Relaxed structures: Pt3Ag5

One point defect at a time was put into Pt3Ag5: Ag vacancy (site 3 of 3); Pt vacancy; H interstitial. The perfect cell has 32 atoms. Its lattice was held, and the atoms relaxed.

Pt3Ag5 (R-3m), relaxed in r2SCAN+D3(BJ)-ATM+SOC:
{"group": "R-3m", "cell": {"a": 5.633, "c": 14.06}, "sites": [["Ag", "3a", 0, 0, 0], ["Ag", "3b", 0, 0, 0.5], ["Ag", "9e", 0, 0.5, 0], ["Pt", "9d", 0, 0.5, 0.5]]}

A neutral Ag vacancy (site 3 of 3) in Pt3Ag5 (R-3m), 32-atom cell, relaxed in r2SCAN:
{"group": "C2/m", "cell": {"a": 11.457, "b": 11.306, "c": 8.048, "beta": 91.07}, "sites": [["Ag", "2c", 0, 0, 0.5], ["Ag", "4e", 0.25, 0.25, 0], ["Ag", "4g", 0, 0.2501, 0], ["Ag", "4h", 0, 0.2563, 0.5], ["Ag", "4i", 0.2446, 0.5, 0.4986], ["Ag", "4i", 0.25, 0.5, 0.9976], ["Ag", "8j", 0.1212, 0.3775, 0.7449], ["Ag", "8j", 0.1245, 0.1256, 0.7487], ["Pt", "2a", 0, 0, 0], ["Pt", "2b", 0, 0.5, 0], ["Pt", "4f", 0.25, 0.25, 0.5], ["Pt", "8j", 0.1255, 0.3762, 0.2492], ["Pt", "8j", 0.126, 0.1252, 0.2523]]}

A neutral Ag vacancy (site 3 of 3) in Pt3Ag5 (R-3m), 32-atom cell, relaxed in PBEsol:
{"group": "C2/m", "cell": {"a": 11.338, "b": 11.21, "c": 7.972, "beta": 90.91}, "sites": [["Ag", "2c", 0, 0, 0.5], ["Ag", "4e", 0.25, 0.25, 0], ["Ag", "4g", 0, 0.2502, 0], ["Ag", "4h", 0, 0.2558, 0.5], ["Ag", "4i", 0.245, 0.5, 0.4988], ["Ag", "4i", 0.2499, 0.5, 0.9978], ["Ag", "8j", 0.1216, 0.3773, 0.7452], ["Ag", "8j", 0.1245, 0.1255, 0.7489], ["Pt", "2a", 0, 0, 0], ["Pt", "2b", 0, 0.5, 0], ["Pt", "4f", 0.25, 0.25, 0.5], ["Pt", "8j", 0.1253, 0.3762, 0.2497], ["Pt", "8j", 0.1259, 0.1252, 0.2521]]}

A neutral Pt vacancy in Pt3Ag5 (R-3m), 32-atom cell, relaxed in r2SCAN:
{"group": "C2/m", "cell": {"a": 11.457, "b": 11.306, "c": 8.048, "beta": 91.07}, "sites": [["Ag", "2c", 0, 0, 0.5], ["Ag", "2d", 0, 0.5, 0.5], ["Ag", "4e", 0.25, 0.25, 0], ["Ag", "4g", 0, 0.2573, 0], ["Ag", "4h", 0, 0.2491, 0.5], ["Ag", "4i", 0.2431, 0.5, 0.0035], ["Ag", "4i", 0.249, 0, 0.4959], ["Ag", "8j", 0.1212, 0.3765, 0.7533], ["Ag", "8j", 0.1236, 0.1252, 0.7518], ["Pt", "2a", 0, 0, 0], ["Pt", "4f", 0.25, 0.25, 0.5], ["Pt", "8j", 0.1262, 0.1249, 0.2457], ["Pt", "8j", 0.1277, 0.3749, 0.2559]]}

A neutral Pt vacancy in Pt3Ag5 (R-3m), 32-atom cell, relaxed in PBEsol:
{"group": "C2/m", "cell": {"a": 11.338, "b": 11.21, "c": 7.972, "beta": 90.91}, "sites": [["Ag", "2c", 0, 0, 0.5], ["Ag", "2d", 0, 0.5, 0.5], ["Ag", "4e", 0.25, 0.25, 0], ["Ag", "4g", 0, 0.2565, 0], ["Ag", "4h", 0, 0.2494, 0.5], ["Ag", "4i", 0.2439, 0.5, 0.0029], ["Ag", "4i", 0.2492, 0, 0.4963], ["Ag", "8j", 0.1214, 0.3765, 0.7534], ["Ag", "8j", 0.1237, 0.1252, 0.7516], ["Pt", "2a", 0, 0, 0], ["Pt", "4f", 0.25, 0.25, 0.5], ["Pt", "8j", 0.1262, 0.1251, 0.2462], ["Pt", "8j", 0.1274, 0.3751, 0.2549]]}

A neutral H interstitial in Pt3Ag5 (R-3m), 32-atom cell, relaxed in r2SCAN:
{"group": "R3m", "cell": {"a": 11.306, "c": 14.123}, "sites": [["Ag", "3a", 0, 0, 0.0025], ["Ag", "3a", 0, 0, 0.5014], ["Ag", "9b", 0.001, 0.5005, 0.5015], ["Ag", "9b", 0.0831, 0.1662, 0.6687], ["Ag", "9b", 0.1673, 0.3346, 0.336], ["Ag", "9b", 0.168, 0.084, 0.3354], ["Ag", "18c", 0.0831, 0.4159, 0.6678], ["H", "3a", 0, 0, 0.1925], ["Pt", "9b", 0.0888, 0.1776, 0.1678], ["Pt", "9b", 0.1662, 0.0831, 0.8354], ["Pt", "18c", 0.0016, 0.2498, 0.502]]}

A neutral H interstitial in Pt3Ag5 (R-3m), 32-atom cell, relaxed in PBEsol:
{"group": "R3m", "cell": {"a": 11.21, "c": 13.963}, "sites": [["Ag", "3a", 0, 0, 0.0022], ["Ag", "3a", 0, 0, 0.5012], ["Ag", "9b", 0.001, 0.5005, 0.5011], ["Ag", "9b", 0.0831, 0.1662, 0.6683], ["Ag", "9b", 0.1672, 0.3344, 0.3354], ["Ag", "9b", 0.1683, 0.0842, 0.3354], ["Ag", "18c", 0.0832, 0.416, 0.6674], ["H", "3a", 0, 0, 0.2054], ["Pt", "9b", 0.0879, 0.1757, 0.1671], ["Pt", "9b", 0.1662, 0.0831, 0.8349], ["Pt", "18c", 0.0014, 0.2499, 0.5016]]}

A neutral H interstitial in Pt3Ag5 (R-3m), 32-atom cell, relaxed in r2SCAN+D3(BJ)-ATM+SOC:
{"group": "R3m", "cell": {"a": 11.267, "c": 14.06}, "sites": [["Ag", "3a", 0, 0, 0.0025], ["Ag", "3a", 0, 0, 0.5014], ["Ag", "9b", 0.001, 0.5005, 0.5015], ["Ag", "9b", 0.0831, 0.1662, 0.6687], ["Ag", "9b", 0.1673, 0.3346, 0.3359], ["Ag", "9b", 0.1681, 0.0841, 0.3354], ["Ag", "18c", 0.0831, 0.416, 0.6678], ["H", "3a", 0, 0, 0.1945], ["Pt", "9b", 0.0887, 0.1775, 0.1678], ["Pt", "9b", 0.1661, 0.0831, 0.8354], ["Pt", "18c", 0.0016, 0.2498, 0.5019]]}
